Relaxed structures: AlSiCN

In AlSiCN, every Al atom was replaced by Ga or In. Each began in the structure of AlSiCN, and the atoms and the lattice relaxed within its symmetry.

AlSiCN (P3m1), relaxed in MS2 (GPAW):
{"group": "P3m1", "cell": {"a": 3.095, "c": 5.038}, "sites": [["Al", "1a", 0, 0, 0.9999], ["C", "1a", 0, 0, 0.6017], ["N", "1b", "1/3", "2/3", 0.1298], ["Si", "1b", "1/3", "2/3", 0.4899]]}

GaSiCN (P3m1), relaxed in LDA (GPAW):
{"group": "P3m1", "cell": {"a": 3.113, "c": 5.121}, "sites": [["C", "1a", 0, 0, 0.5987], ["Ga", "1a", 0, 0, 0.991], ["N", "1b", "1/3", "2/3", 0.1418], ["Si", "1b", "1/3", "2/3", 0.4897]]}

GaSiCN (P3m1), relaxed in MS2 (GPAW):
{"group": "P3m1", "cell": {"a": 3.135, "c": 5.164}, "sites": [["C", "1a", 0, 0, 0.5973], ["Ga", "1a", 0, 0, 0.9913], ["N", "1b", "1/3", "2/3", 0.1432], ["Si", "1b", "1/3", "2/3", 0.4894]]}

InSiCN (P3m1), relaxed in LDA (GPAW):
{"group": "P3m1", "cell": {"a": 3.224, "c": 5.438}, "sites": [["C", "1a", 0, 0, 0.5861], ["In", "1a", 0, 0, 0.9859], ["N", "1b", "1/3", "2/3", 0.1634], ["Si", "1b", "1/3", "2/3", 0.4859]]}

InSiCN (P3m1), relaxed in MS2 (GPAW):
{"group": "P3m1", "cell": {"a": 3.246, "c": 5.501}, "sites": [["C", "1a", 0, 0, 0.5839], ["In", "1a", 0, 0, 0.9862], ["N", "1b", "1/3", "2/3", 0.1657], ["Si", "1b", "1/3", "2/3", 0.4854]]}

GaSiCN (P3m1), held on the lattice of AlSiCN, relaxed in LDA (GPAW):
{"group": "P3m1", "cell": {"a": 3.078, "c": 5.002}, "sites": [["C", "1a", 0, 0, 0.598], ["Ga", "1a", 0, 0, 0.9912], ["N", "1b", "1/3", "2/3", 0.1407], ["Si", "1b", "1/3", "2/3", 0.4914]]}

GaSiCN (P3m1), held on the lattice of AlSiCN, relaxed in MS2 (GPAW):
{"group": "P3m1", "cell": {"a": 3.095, "c": 5.039}, "sites": [["C", "1a", 0, 0, 0.5968], ["Ga", "1a", 0, 0, 0.9913], ["N", "1b", "1/3", "2/3", 0.1421], ["Si", "1b", "1/3", "2/3", 0.4911]]}
